Relaxed structures: Au2In2SnSb

In Au2In2SnSb, one In atom in 8 (site 1 of 4) was replaced by Zn, Ag or Pb. All runs used one cell of 24 atoms, in which the atoms and the lattice relaxed.

Au2In2SnSb (Pmm2), relaxed in PBEsol (VASP):
{"group": "Pmm2", "cell": {"a": 4.666, "b": 4.692, "c": 13.346}, "sites": [["Au", "1a", 0, 0, 0.5042], ["Au", "1a", 0, 0, 0.9974], ["Au", "1d", 0.5, 0.5, 0.2519], ["Au", "1d", 0.5, 0.5, 0.7463], ["In", "1b", 0, 0.5, 0.1238], ["In", "1b", 0, 0.5, 0.6256], ["In", "1c", 0.5, 0, 0.3785], ["In", "1c", 0.5, 0, 0.6245], ["Sb", "1b", 0, 0.5, 0.3774], ["Sb", "1c", 0.5, 0, 0.1271], ["Sn", "1b", 0, 0.5, 0.8723], ["Sn", "1c", 0.5, 0, 0.871]]}

Zn substituting for In (site 1 of 4) in Au2In2SnSb (Pmm2), 1 in 8, relaxed in PBEsol (VASP):
24
Lattice="-4.6395 4.6826 0 4.6395 4.6826 0 0 -4.6826 -13.2248" pbc="T T T"
In 0 -2.341 -11.57
In 0 2.341 -11.57
Sb -2.32 0 -11.45
Sb 2.32 0 -11.479
Au -2.32 2.258 -9.81
Au 2.32 2.425 -9.81
Sb 0 -2.341 -8.231
Zn -2.32 0 -8.185
In 2.32 0 -8.235
Sb 0 2.341 -8.231
Au -0.054 0 -6.643
Au 0.054 4.683 -6.643
In 0 2.341 -4.984
In -2.32 4.683 -5.017
In 2.32 4.683 -5.035
In 0 7.024 -4.984
Au -2.32 2.34 -3.389
Au 2.32 2.343 -3.389
Sn 0 2.341 -1.686
Sn -2.32 4.683 -1.714
Sn 2.32 4.683 -1.725
Sn 0 7.024 -1.686
Au -4.637 4.683 -0.004
Au -0.002 4.683 -0.004

Ag substituting for In (site 1 of 4) in Au2In2SnSb (Pmm2), 1 in 8, relaxed in PBEsol (VASP):
24
Lattice="-4.6344 4.6949 0 4.6344 4.6949 0 0 -4.6949 -13.2355" pbc="T T T"
In 0 -2.347 -11.586
Sb 2.317 0 -11.554
In 0 2.347 -11.586
Sb -2.317 0 -11.377
Au 2.317 2.301 -9.882
Au -2.317 2.394 -9.882
Sb 0 -2.347 -8.234
Ag -2.317 0 -8.25
In 2.317 0 -8.229
Sb 0 2.347 -8.234
Au 0.024 0 -6.596
Au -0.024 4.695 -6.596
In 2.317 4.695 -5.097
In 0 2.347 -4.982
In -2.317 4.695 -4.955
In 0 7.042 -4.982
Au -2.317 2.32 -3.381
Au 2.317 2.375 -3.381
Sn 0 2.347 -1.675
Sn -2.317 4.695 -1.715
Sn 2.317 4.695 -1.739
Sn 0 7.042 -1.675
Au -4.599 4.695 -0.001
Au -0.035 4.695 -0.001

Pb substituting for In (site 1 of 4) in Au2In2SnSb (Pmm2), 1 in 8, relaxed in PBEsol (VASP):
24
Lattice="-4.6757 4.7123 0 4.6757 4.7123 0 0 -4.7123 -13.4103" pbc="T T T"
In 0 -2.356 -11.761
Sb 2.338 0 -11.77
In 0 2.356 -11.761
Sb -2.338 0 -11.735
Au 2.338 2.245 -10.092
Au -2.338 2.468 -10.092
Pb -2.338 0 -8.385
Sb 0 -2.356 -8.344
In 2.338 0 -8.305
Sb 0 2.356 -8.344
Au 0.049 0 -6.584
Au -0.049 4.712 -6.584
In 0 2.356 -5.004
In -2.338 4.712 -4.981
In 2.338 4.712 -5.012
In 0 7.068 -5.004
Au -2.338 2.352 -3.38
Au 2.338 2.361 -3.38
Sn 0 2.356 -1.703
Sn -2.338 4.712 -1.733
Sn 2.338 4.712 -1.746
Sn 0 7.068 -1.703
Au 0.011 0 -0.056
Au -0.011 4.712 -0.056
